Relaxed structures: SrTe

In SrTe, a fraction x of the Te atoms was replaced by Se. Every composition used one cell of 8 atoms with 4 of these sites, and the atoms and the lattice relaxed.

SrTe (Fm-3m), relaxed in PBE (CP2K):
{"group": "Fm-3m", "cell": {"a": 6.705}, "sites": [["Sr", "4a", 0, 0, 0], ["Te", "4b", 0, 0, 0.5]]}

Sr4Te3Se (Pm-3m), relaxed in PBE (CP2K):
{"group": "Pm-3m", "cell": {"a": 6.623}, "sites": [["Se", "1b", 0.5, 0.5, 0.5], ["Sr", "1a", 0, 0, 0], ["Sr", "3c", 0, 0.5, 0.5], ["Te", "3d", 0, 0, 0.5]]}

Sr2TeSe (P4/mmm), relaxed in WC (GPAW):
{"group": "P4/mmm", "cell": {"a": 4.54, "c": 6.423}, "sites": [["Se", "1b", 0, 0, 0.5], ["Sr", "1a", 0, 0, 0], ["Sr", "1d", 0.5, 0.5, 0.5], ["Te", "1c", 0.5, 0.5, 0]]}

Sr4TeSe3 (Pm-3m), relaxed in PBE (CP2K):
{"group": "Pm-3m", "cell": {"a": 6.435}, "sites": [["Se", "3c", 0, 0.5, 0.5], ["Sr", "1b", 0.5, 0.5, 0.5], ["Sr", "3d", 0, 0, 0.5], ["Te", "1a", 0, 0, 0]]}

SrSe (Fm-3m), relaxed in PBE (CP2K):
{"group": "Fm-3m", "cell": {"a": 6.327}, "sites": [["Se", "4b", 0, 0, 0.5], ["Sr", "4a", 0, 0, 0]]}
